Trigonal As2Te2ClI from first principles

As2Te2ClI was derived from Bi2Te2ClI (P3m1; itself made from BiTeCl by substitution) by replacing Bi by As.

Structure relaxed by PBE+D3(BJ) in the program VASP. Also run on that structure: G0W0@PBEsol (VASP). Relaxed separately: the machine-learned potential PET-OMAD-S+D3(BJ).

Computing times, on virtual CPUs of a shared server
Method | k-points | One run
PBE+D3(BJ) (VASP) | 7×7×2 | not given
GLLB-SC (GPAW) | 7×7×2 | 61 s on 2 CPUs
HSE06 (PySCF) | 4×4×1 | not given
G0W0@PBEsol (VASP) | 3×3×1 | not given
PET-OMAD-S+D3(BJ) | n/a | under 1 s on 1 CPU
One run is the wall time to compute the 6-atom cell from scratch, at fixed geometry with those k-points, plus any analysis of its bands, orbitals and charges, which differs between methods.

The G0W0@PBEsol k-mesh misses a band edge, which was reached by a step of 0.13 eV along the PBE+D3(BJ) bands. Spin-orbit coupling is left out of the properties listed below, though the crystal holds I and Te. The formation energy's elemental references include the I2 molecule.

The crystal is trigonal (P3m1). Its primitive cell in POSCAR format:
As2Te2ClI
1.0
3.9522 0 0
-1.9761 3.4227 0
0 0 12.6618
Cl Te I As
1 2 1 2
Direct
0 0 0.0062
0.6667 0.3333 0.2572
0.3333 0.6667 0.7834
0 0 0.4999
0.3333 0.6667 0.1316
0.6667 0.3333 0.658

Property | Method and value
Band gap (eV) | PBE+D3(BJ) gives 0.68, G0W0@PBEsol gives 1.02
Formation energy (eV/atom) | PBE+D3(BJ) gives −0.315, PET-OMAD-S+D3(BJ) gives −0.321
Volume per atom (Å³) | PBE+D3(BJ) gives 28.55, PET-OMAD-S+D3(BJ) gives 26.70
Bulk modulus (GPa) | PBE+D3(BJ) gives 29, PET-OMAD-S+D3(BJ) gives 37

In PBE+D3(BJ) the gap is indirect; the valence edge is mainly Te p and I p. Local-orbital optB88-vdW in the program SIESTA disagrees on the volume per atom, giving 30.57 Å³.

At 0 K, PBE+D3(BJ) finds a vibration that is very soft or unstable.